Relaxed structures: SrPbGeO4

Biaxial strain was applied to SrPbGeO4 in the (010) plane. Positive strain is tensile. Indices refer to the conventional cell of the ordered crystal (P212121). The atoms and the rest of the lattice relaxed, so that the only stress is the imposed one.

SrPbGeO4 (P212121), relaxed in PBE (VASP):
{"group": "P2_12_12_1", "cell": {"a": 6.09, "b": 7.421, "c": 10.095}, "sites": [["Ge", "4a", 0.0251, 0.5369, 0.9117], ["O", "4a", 0.0445, 0.9367, 0.4326], ["O", "4a", 0.108, 0.7617, 0.9523], ["O", "4a", 0.2114, 0.0117, 0.6931], ["O", "4a", 0.2481, 0.5504, 0.3239], ["Pb", "4a", 0.0686, 0.0612, 0.9092], ["Sr", "4a", 0.0181, 0.2499, 0.2936]]}

SrPbGeO4 (P212121), +0.75% biaxial strain in the (010) plane, relaxed in PBE (VASP):
{"group": "P2_12_12_1", "cell": {"a": 6.136, "b": 7.388, "c": 10.17}, "sites": [["Ge", "4a", 0.0251, 0.5369, 0.9113], ["O", "4a", 0.0449, 0.9375, 0.4334], ["O", "4a", 0.108, 0.7623, 0.9524], ["O", "4a", 0.2098, 0.0121, 0.6932], ["O", "4a", 0.2489, 0.5512, 0.3246], ["Pb", "4a", 0.0718, 0.0631, 0.9084], ["Sr", "4a", 0.017, 0.2501, 0.2949]]}

SrPbGeO4 (P212121), +1.5% biaxial strain in the (010) plane, relaxed in PBE (VASP):
{"group": "P2_12_12_1", "cell": {"a": 6.181, "b": 7.357, "c": 10.246}, "sites": [["Ge", "4a", 0.0252, 0.5371, 0.9109], ["O", "4a", 0.0452, 0.9381, 0.4344], ["O", "4a", 0.108, 0.7629, 0.9525], ["O", "4a", 0.2083, 0.0128, 0.6934], ["O", "4a", 0.2498, 0.5516, 0.3252], ["Pb", "4a", 0.0749, 0.065, 0.9078], ["Sr", "4a", 0.0159, 0.2501, 0.2965]]}

SrPbGeO4 (P212121), +2.25% biaxial strain in the (010) plane, relaxed in PBE (VASP):
{"group": "P2_12_12_1", "cell": {"a": 6.227, "b": 7.328, "c": 10.322}, "sites": [["Ge", "4a", 0.0252, 0.5376, 0.9102], ["O", "4a", 0.0454, 0.9389, 0.4356], ["O", "4a", 0.1074, 0.7639, 0.9524], ["O", "4a", 0.2068, 0.0138, 0.6937], ["O", "4a", 0.2496, 0.4483, 0.8257], ["Pb", "4a", 0.0784, 0.0674, 0.9073], ["Sr", "4a", 0.0146, 0.25, 0.2984]]}

SrPbGeO4 (P212121), +2.25% biaxial strain in the (010) plane, other dimensions held, relaxed in PBE (VASP):
{"group": "P2_12_12_1", "cell": {"a": 6.227, "b": 7.421, "c": 10.322}, "sites": [["Ge", "4a", 0.0269, 0.5385, 0.9096], ["O", "4a", 0.0452, 0.9415, 0.4362], ["O", "4a", 0.1077, 0.763, 0.9516], ["O", "4a", 0.2054, 0.016, 0.6944], ["O", "4a", 0.2478, 0.5491, 0.3259], ["Pb", "4a", 0.079, 0.0633, 0.9086], ["Sr", "4a", 0.0125, 0.2493, 0.2982]]}
